Relaxed structures: AuHS

One point defect at a time was put into AuHS: Au vacancy; S-on-Au antisite. The perfect cell has 48 atoms. Its lattice was held, and the atoms relaxed.

AuHS (Aem2), relaxed in r2SCAN+D3(BJ):
{"group": "Aem2", "cell": {"a": 4.899, "b": 7.076, "c": 6.189}, "sites": [["Au", "4a", 0, 0, 0.0007], ["H", "4c", 0.4025, 0.25, 0.3088], ["S", "4c", 0.3015, 0.25, 0.5131]]}

AuHS (Aem2), relaxed in r2SCAN+D4:
{"group": "Aem2", "cell": {"a": 4.963, "b": 7.069, "c": 6.208}, "sites": [["Au", "4a", 0, 0, 0.0006], ["H", "4c", 0.3973, 0.25, 0.3091], ["S", "4c", 0.2987, 0.25, 0.513]]}

A neutral Au vacancy in AuHS (Aem2), 48-atom cell, relaxed in r2SCAN+D3(BJ):
47
Lattice="0 7.0764 6.189 0 -7.0764 6.189 9.7977 0 6.189" pbc="T T T"
S 1.456 -1.77 2.99
Au 0 0 3.095
H 1.948 -1.798 4.254
H 2.985 1.719 4.296
S 1.353 -5.515 6.043
Au 0.025 -3.642 6.121
S 3.415 -1.772 6.133
S 1.416 1.823 6.09
S 6.369 1.766 6.14
Au 4.899 -3.538 6.215
Au 0 0 6.154
Au 4.889 -0.001 6.224
Au 4.899 3.538 6.237
H 2.117 -5.261 7.123
H 7.68 -1.815 7.123
H 2.918 -1.779 7.397
H 1.91 1.826 7.354
H 6.881 1.756 7.398
H 2.916 5.32 7.398
S 3.49 -5.366 9.224
Au 0.02 -3.534 9.25
S 1.487 -1.753 9.211
S 6.308 -1.711 9.224
Au 0 0 9.185
S 8.342 1.77 9.179
Au 4.899 -3.538 9.306
Au 4.808 0.046 9.337
S 3.342 1.831 9.283
S 6.455 5.246 9.283
Au 4.99 7.03 9.337
Au 4.899 3.538 9.365
H 7.85 1.798 10.443
H 7.897 -5.364 10.503
H 1.9 -1.713 10.503
H 6.813 -1.719 10.485
H 2.758 1.821 10.549
H 7.04 5.255 10.549
S 8.445 5.515 12.232
S 3.429 -1.766 12.329
S 8.382 -1.823 12.279
S 6.382 1.772 12.321
Au 9.773 3.642 12.31
Au 4.909 0.001 12.413
H 7.888 -1.826 13.543
H 6.88 1.779 13.586
S 8.311 1.753 15.4
Au 9.778 3.534 15.439

A neutral Au vacancy in AuHS (Aem2), 48-atom cell, relaxed in rVV10:
47
Lattice="0 7.2983 6.3322 0 -7.2983 6.3322 9.6428 0 6.3322" pbc="T T T"
S 1.452 -1.825 3.061
Au 0 0 3.163
H 1.934 -1.843 4.342
H 2.916 1.785 4.386
S 1.315 -5.698 6.198
S 1.414 1.876 6.24
Au 0.021 -3.757 6.277
S 3.336 -1.832 6.272
Au 0 0 6.306
S 6.283 1.817 6.278
Au 4.821 -3.649 6.357
Au 4.804 -0.003 6.364
Au 4.821 3.649 6.378
H 2.069 -5.468 7.306
H 7.574 -1.83 7.306
H 1.897 1.875 7.522
H 2.854 -1.838 7.553
H 6.784 1.806 7.553
H 2.858 5.492 7.553
S 3.398 -5.519 9.435
S 1.482 -1.808 9.436
S 6.245 -1.779 9.435
Au 0 0 9.419
S 8.191 1.825 9.394
Au 0.02 -3.646 9.474
Au 4.821 -3.649 9.52
Au 4.747 0.035 9.548
S 3.281 1.872 9.496
S 6.362 5.426 9.496
Au 4.895 7.263 9.548
Au 4.821 3.649 9.573
H 7.756 -5.523 10.744
H 1.887 -1.775 10.744
H 6.727 -1.785 10.719
H 7.708 1.843 10.674
H 2.73 1.864 10.782
H 6.913 5.434 10.782
S 8.328 5.698 12.53
S 8.229 -1.876 12.572
S 3.359 -1.817 12.61
S 6.307 1.832 12.604
Au 9.622 3.757 12.61
Au 4.839 0.003 12.696
H 7.746 -1.875 13.854
H 6.789 1.838 13.886
S 8.161 1.809 15.768
Au 9.623 3.646 15.806

A neutral Au vacancy in AuHS (Aem2), 48-atom cell, relaxed in r2SCAN+D4:
47
Lattice="0 7.0692 6.2083 0 -7.0692 6.2083 9.9262 0 6.2083" pbc="T T T"
S 1.461 -1.768 2.999
Au 0 0 3.107
H 1.949 -1.798 4.263
H 3.052 1.714 4.313
S 1.381 -5.487 6.063
Au 0.031 -3.628 6.139
S 1.423 1.819 6.106
Au 4.963 -3.535 6.235
S 3.479 -1.767 6.153
Au 0 0 6.172
Au 4.958 0.001 6.246
S 6.441 1.767 6.162
Au 4.963 3.535 6.259
H 2.134 -5.229 7.151
H 7.792 -1.841 7.151
H 2.983 -1.775 7.417
H 1.911 1.823 7.373
H 6.948 1.758 7.422
H 2.978 5.312 7.422
S 1.492 -1.751 9.238
Au 0 0 9.21
S 8.465 1.768 9.207
S 3.554 -5.363 9.259
Au 0.019 -3.529 9.278
Au 4.963 -3.535 9.34
S 6.372 -1.706 9.259
S 3.399 1.832 9.309
S 6.527 5.237 9.309
Au 4.867 0.049 9.37
Au 4.963 3.535 9.393
Au 5.059 7.021 9.37
H 8.03 -5.361 10.532
H 1.897 -1.709 10.532
H 6.874 -1.714 10.521
H 7.977 1.798 10.472
H 2.82 1.829 10.574
H 7.107 5.24 10.574
S 8.503 -1.819 12.315
Au 9.895 3.628 12.347
S 8.545 5.487 12.271
S 3.485 -1.767 12.37
S 6.448 1.767 12.361
Au 4.969 -0.001 12.454
H 8.015 -1.823 13.581
H 6.943 1.775 13.626
S 8.434 1.751 15.447
Au 9.907 3.529 15.487

A neutral S-on-Au antisite in AuHS (Aem2), 48-atom cell, spin-polarized, relaxed in r2SCAN+D3(BJ):
48
Lattice="0 7.0764 6.189 0 -7.0764 6.189 9.7977 0 6.189" pbc="T T T"
S 1.472 -1.765 2.996
Au 0 0 3.072
H 1.949 -1.776 4.267
H 2.931 1.775 4.279
S 1.476 -5.186 6.025
S 3.423 -1.767 6.109
S 6.373 1.772 6.096
Au -0.001 -3.442 6.181
Au 4.898 0.004 6.186
S 1.53 1.716 6.155
Au 0.001 3.442 6.181
Au 4.899 3.538 6.203
Au 0 0 6.292
H 1.919 -5.305 7.298
H 7.879 -1.772 7.298
H 6.903 1.754 7.345
H 2.895 5.323 7.345
H 2.93 -1.771 7.374
H 2.021 1.756 7.422
S 3.402 -5.294 9.195
S 1.483 -1.773 9.234
S 6.395 -1.783 9.195
S 3.441 1.756 9.222
S 8.326 1.765 9.185
S 6.357 5.321 9.222
Au 4.882 -7.062 9.28
Au 0.01 -3.545 9.264
Au 4.899 -3.538 9.275
Au 4.916 -0.014 9.28
Au 4.899 3.538 9.283
Au 0 0 9.406
H 7.845 -5.277 10.51
H 1.952 -1.8 10.51
H 6.867 -1.775 10.468
H 2.946 1.77 10.492
H 7.849 1.776 10.456
H 6.852 5.306 10.492
S 0 0 12.198
S 8.321 5.186 12.214
S 3.425 -1.772 12.285
S 8.267 -1.716 12.344
S 6.375 1.767 12.298
Au 4.9 -0.004 12.375
Au 4.899 3.538 12.372
H 7.777 -1.756 13.611
H 6.867 1.771 13.563
S 8.314 1.773 15.423
Au 9.788 3.545 15.453

A neutral S-on-Au antisite in AuHS (Aem2), 48-atom cell, spin-polarized, relaxed in rVV10:
48
Lattice="0 7.2983 6.3322 0 -7.2983 6.3322 9.6428 0 6.3322" pbc="T T T"
S 1.469 -1.821 3.069
Au 0 0 3.135
H 1.932 -1.826 4.358
H 2.875 1.828 4.371
S 1.478 -5.359 6.193
S 6.298 1.833 6.239
Au 0.004 -3.561 6.33
S 3.354 -1.818 6.254
Au 4.827 0.008 6.331
S 1.523 1.777 6.288
Au 0 0 6.403
Au 4.821 3.649 6.352
H 1.919 -5.449 7.482
H 2.876 -1.819 7.536
H 7.724 -1.849 7.482
H 6.816 1.812 7.505
H 2.827 5.486 7.505
H 1.992 1.802 7.574
S 3.332 -5.463 9.413
S 1.479 -1.827 9.45
S 6.31 -1.835 9.413
S 3.362 1.815 9.438
S 8.173 1.821 9.402
S 6.281 5.483 9.438
Au 4.808 -7.288 9.496
Au 0.007 -3.654 9.485
Au 4.821 -3.649 9.493
Au 4.835 -0.01 9.496
Au 4.821 3.649 9.499
Au 0 0 9.602
H 7.712 -5.452 10.745
H 1.931 -1.847 10.745
H 6.768 -1.828 10.703
H 2.89 1.826 10.728
H 7.711 1.826 10.69
H 6.753 5.473 10.728
S 0 0 12.527
S 8.165 5.359 12.525
S 3.345 -1.833 12.571
S 8.12 -1.777 12.62
S 6.288 1.818 12.586
Au 4.815 -0.008 12.663
Au 4.821 3.649 12.663
Au 9.639 3.561 12.662
H 7.651 -1.802 13.907
H 6.767 1.819 13.868
S 8.164 1.827 15.782
Au 9.635 3.654 15.817

A neutral S-on-Au antisite in AuHS (Aem2), 48-atom cell, spin-polarized, relaxed in r2SCAN+D4:
48
Lattice="0 7.0692 6.2083 0 -7.0692 6.2083 9.9262 0 6.2083" pbc="T T T"
S 1.477 -1.762 3.005
Au 0 0 3.088
H 1.952 -1.774 4.276
H 2.99 1.78 4.29
S 1.482 -5.175 6.031
S 3.48 -1.767 6.129
S 6.44 1.769 6.117
Au -0.001 -3.436 6.203
Au 4.959 0.003 6.207
S 1.536 1.713 6.187
Au 0.001 3.436 6.203
Au 4.963 3.535 6.222
Au 0 0 6.337
H 1.911 -5.315 7.306
H 8.015 -1.754 7.306
H 2.992 -1.772 7.395
H 6.963 1.752 7.369
H 2.963 5.317 7.369
H 2.028 1.76 7.453
S 3.455 -5.283 9.224
S 6.471 -1.786 9.224
S 8.45 1.762 9.214
Au 4.939 -7.05 9.309
Au 0.011 -3.544 9.294
Au 4.963 -3.535 9.303
S 1.489 -1.773 9.267
Au 4.987 -0.019 9.309
S 3.507 1.749 9.251
Au 4.963 3.535 9.312
S 6.42 5.32 9.251
Au 0 0 9.444
H 7.974 -5.267 10.544
H 1.953 -1.802 10.544
H 6.937 -1.78 10.498
H 3.015 1.763 10.521
H 7.974 1.774 10.485
H 6.912 5.306 10.521
S 0 0 12.203
S 8.444 5.175 12.239
S 3.486 -1.769 12.326
S 6.446 1.767 12.337
S 8.39 -1.713 12.396
Au 4.967 -0.003 12.415
Au 4.963 3.535 12.411
H 6.934 1.772 13.603
H 7.898 -1.76 13.661
S 8.438 1.773 15.475
Au 9.915 3.544 15.502
